Relaxed structures: Pb2SeTe

In Pb2SeTe, every Pb atom was replaced by Ge, Cd or Sn. Each began in the structure of Pb2SeTe, and the atoms and the lattice relaxed within its symmetry.

Ge2SeTe (R-3m), unstable to distortion according to a learned potential, relaxed in PBEsol (VASP):
{"group": "R-3m", "cell": {"a": 4.059, "c": 19.811}, "sites": [["Ge", "6c", 0, 0, 0.2444], ["Se", "3b", 0, 0, 0.5], ["Te", "3a", 0, 0, 0]]}

Sn2SeTe (R-3m), relaxed in PBEsol (VASP):
{"group": "R-3m", "cell": {"a": 4.332, "c": 21.129}, "sites": [["Se", "3b", 0, 0, 0.5], ["Sn", "6c", 0, 0, 0.2443], ["Te", "3a", 0, 0, 0]]}

Sn2SeTe (R-3m), held on the lattice of Pb2SeTe, relaxed in PBEsol (VASP):
{"group": "R-3m", "cell": {"a": 4.434, "c": 21.707}, "sites": [["Se", "3b", 0, 0, 0.5], ["Sn", "6c", 0, 0, 0.2445], ["Te", "3a", 0, 0, 0]]}
